Al4PN3 (Pm-3m)

Al4PN3 was modelled from AlN (Fm-3m) by replacing 25% of the N by P in an ordered pattern.

Method
The geometry is from r2SCAN (VASP, 520 eV cutoff) under symmetry constraints. Single-point runs followed with G0W0@r2SCAN (VASP). Values from PBEsol (VASP) follow a separate relaxation.

Computing times, on virtual CPUs of a shared Intel Xeon server
Method | k-points | One run
r2SCAN (VASP) | 10×10×10 | not given
r2SCAN (GPAW) | 10×10×10 | 2.8 min on 4 CPUs
PBEsol (VASP) | 10×10×10 | not given
LAK (VASP) | 10×10×10 | not given
HSE06 (VASP) | 10×10×10 | not given
HSEsol (VASP) | 5×5×5 | not given
G0W0@r2SCAN (VASP) | 4×4×4 | not given
QSGW (VASP) | 3×3×3 | not given
RPA@r2SCAN (VASP) | n/a | not given
One run is the wall time to compute the 8-atom cell from scratch, at fixed geometry with those k-points, plus any analysis of its bands, orbitals and charges, which differs between methods. HSE06 (VASP) takes its exact exchange from every second k-point along each axis. The RPA's time for a cell covers about twenty starts of its program, on the primitive cell and several k-meshes, which count as one run.

A machine-learned potential finds that this structure, once disturbed, distorts and gains at least 543 meV per atom. The G0W0@r2SCAN gap is rough, as its basis and k-mesh aren't fully converged. The formation energy's elemental references include orthorhombic P.

Properties
Band gap (eV): r2SCAN gives 1.23, G0W0@r2SCAN gives 1.89, PBEsol gives 0.66
Formation energy (eV/atom): r2SCAN gives −0.651, PBEsol gives −0.600
Volume per atom (Å³): r2SCAN gives 10.33, PBEsol gives 10.40
Bulk modulus (GPa): PBEsol gives 190
Harmonic-mean electron mass (m_e): r2SCAN gives 0.276, PBEsol gives 0.256
Harmonic-mean hole mass (m_e): r2SCAN gives 0.44, PBEsol gives 0.42

In r2SCAN the gap is direct in this ordered cell; the conduction edge is mainly Al s. In GPAW, r2SCAN gives a formation energy of −0.586 eV/atom. QSGW tends to overestimate gaps. The self-consistent QSGW in the program VASP gives a band gap of 2.28 eV.

Stability
At 0 K, PBEsol finds it unstable, with imaginary vibration at the zone centre (down to 155i cm⁻¹). The RPA's numerical error is about 5 meV per atom in a crystal with a clear gap and 15 in one without, or at times three times that, so it doesn't resolve smaller differences. In RPA@r2SCAN (VASP), at the r2SCAN geometry, this crystal's formation energy from the elements is −0.642 eV/atom.

Structure
{"space_group": "Pm-3m (No. 221)", "abc_angstrom": [4.356, 4.356, 4.356], "angles": [90, 90, 90], "sites": [["P", "1b", 0.5, 0.5, 0.5], ["N", "3d", 0, 0, 0.5], ["Al", "1a", 0, 0, 0], ["Al", "3c", 0, 0.5, 0.5]]}